Relaxed structures: Cd2Hg8S8TeSe

In Cd2Hg8S8TeSe, a fraction x of the Hg atoms was replaced by Mg. Every composition used one cell of 20 atoms with 8 of these sites, and the atoms and the lattice relaxed.

Cd2Hg8S8TeSe (Pm), relaxed in PBEsol (VASP):
{"group": "Pm", "cell": {"a": 7.308, "b": 4.208, "c": 17.432, "beta": 98.03}, "sites": [["Cd", "1a", 0.1343, 0, 0.4081], ["Cd", "1b", 0.6387, 0.5, 0.4051], ["Hg", "1a", 0.2702, 0, 0.7959], ["Hg", "1a", 0.5306, 0, 0.5964], ["Hg", "1a", 0.7375, 0, 0.2066], ["Hg", "1a", 0.9843, 0, 0.9814], ["Hg", "1b", 0.0337, 0.5, 0.6011], ["Hg", "1b", 0.2421, 0.5, 0.2195], ["Hg", "1b", 0.5014, 0.5, 0.9926], ["Hg", "1b", 0.758, 0.5, 0.7918], ["S", "1a", 0.0838, 0, 0.2611], ["S", "1a", 0.2177, 0, 0.6475], ["S", "1a", 0.4837, 0, 0.4483], ["S", "1a", 0.9449, 0, 0.8373], ["S", "1b", 0.4503, 0.5, 0.845], ["S", "1b", 0.5917, 0.5, 0.2575], ["S", "1b", 0.713, 0.5, 0.6444], ["S", "1b", 0.9842, 0.5, 0.4524], ["Se", "1a", 0.6874, 0, 0.0519], ["Te", "1b", 0.1794, 0.5, 0.056]]}

Cd2Mg8S8TeSe (Pm), relaxed in PBEsol (VASP):
{"group": "Pm", "cell": {"a": 7.083, "b": 4.1, "c": 16.886, "beta": 98.04}, "sites": [["Cd", "1a", 0.1342, 0, 0.4066], ["Cd", "1b", 0.6381, 0.5, 0.4038], ["Mg", "1a", 0.2672, 0, 0.7971], ["Mg", "1a", 0.5342, 0, 0.6022], ["Mg", "1a", 0.736, 0, 0.2051], ["Mg", "1a", 0.9765, 0, 0.9827], ["Mg", "1b", 0.0367, 0.5, 0.6053], ["Mg", "1b", 0.2384, 0.5, 0.2163], ["Mg", "1b", 0.51, 0.5, 0.9884], ["Mg", "1b", 0.7624, 0.5, 0.7924], ["S", "1a", 0.0819, 0, 0.2557], ["S", "1a", 0.2186, 0, 0.6502], ["S", "1a", 0.4872, 0, 0.4559], ["S", "1a", 0.9424, 0, 0.837], ["S", "1b", 0.4497, 0.5, 0.8416], ["S", "1b", 0.5885, 0.5, 0.2522], ["S", "1b", 0.7148, 0.5, 0.6466], ["S", "1b", 0.9873, 0.5, 0.4593], ["Se", "1a", 0.6807, 0, 0.0498], ["Te", "1b", 0.1818, 0.5, 0.0518]]}
